Crystal record: Be2TeO (Cmmm)

Be2TeO was built from BeO (P42/mnm) by replacing 50% of the O by Te in an ordered pattern.

Method
The geometry is from r2SCAN (VASP, 520 eV cutoff) under symmetry constraints. Single-point runs followed with G0W0@r2SCAN (VASP). Values from PBEsol (VASP) follow a separate relaxation.

Computing times, on virtual CPUs of a shared Intel Xeon server
Method | k-points | One run
r2SCAN (VASP) | 5×5×8 | 2.1 min on 1 CPU
PBEsol (VASP) | 5×5×8 | 55 s on 1 CPU
mBJ (VASP) | 5×5×8 | 1.8 min on 1 CPU
TM (VASP) | 5×5×8 | 1.9 min on 1 CPU
SOGGA11-X (VASP) | 3×3×5 | 3.1 min on 2 CPUs
HSE06 (VASP) | 3×3×5 | 2.8 min on 2 CPUs
G0W0@r2SCAN (VASP) | 3×3×5 | 5.1 min on 16 CPUs
evGW0@r2SCAN (VASP) | 2×2×4 | 6.2 min on 16 CPUs
One run is the wall time to compute the 8-atom cell from scratch, at fixed geometry with those k-points, plus any analysis of its bands, orbitals and charges, which differs between methods.

A machine-learned potential finds that this structure, once disturbed, distorts and gains at least 135 meV per atom. The G0W0@r2SCAN gap is rough, as its basis and k-mesh aren't fully converged. Spin-orbit coupling is left out of the properties listed below, though the crystal holds Te. Optical values are for the mean permittivity over polarisations, from direct transitions, broadened by 0.1 eV or more, and lack excitons, local fields and phonons. They have a k-mesh of their own (10×10×16), which can leave them a few per cent off. For G0W0@r2SCAN they come from the transitions of r2SCAN, all moved by the difference between the direct gaps, which can jump by a few tenths of an eV where that gap changes its k-point or its bands. The onset of absorption is not the band gap. In tests on known crystals, it was typically 23% too low in PBEsol and 8% too low in r2SCAN.

Structure
The crystal is orthorhombic (Cmmm). Its primitive cell in fractional coordinates:
a, b, c = 5.857, 5.857, 3.416 Å; α, β, γ = 90°, 90°, 79.49°
Be 0.1217 0.1217 0
Be 0.8783 0.8783 0
Be 0.2638 0.7362 0.5
Be 0.7362 0.2638 0.5
O 0.165 0.835 0
O 0.835 0.165 0
Te 0.6958 0.6958 0.5
Te 0.3041 0.3041 0.5

Properties
Method | Band gap (eV) | Formation energy (eV/atom) | Volume per atom (Å³) | Onset of strong absorption (10 per μm), in eV
r2SCAN | 0.43 | −1.251 | 14.40 | 3.71
G0W0@r2SCAN | 1.32 | n/a | n/a | 4.48
PBEsol | 0.00 | −1.160 | 14.11 | n/a

In r2SCAN the valence edge is mainly Te p. The self-consistent evGW0@r2SCAN in the program VASP gives a band gap of 1.44 eV. SOGGA11-X typically makes a semiconductor's gap 1.6 eV too wide. The hybrid SOGGA11-X in the program VASP disagrees on the band gap, giving 2.48 eV. The machine-learned potential SevenNet-0 has no result, as it relaxes the crystal to another structure.

Stability
At 0 K, PBEsol finds it unstable, with imaginary vibration at the zone centre (down to 215i cm⁻¹).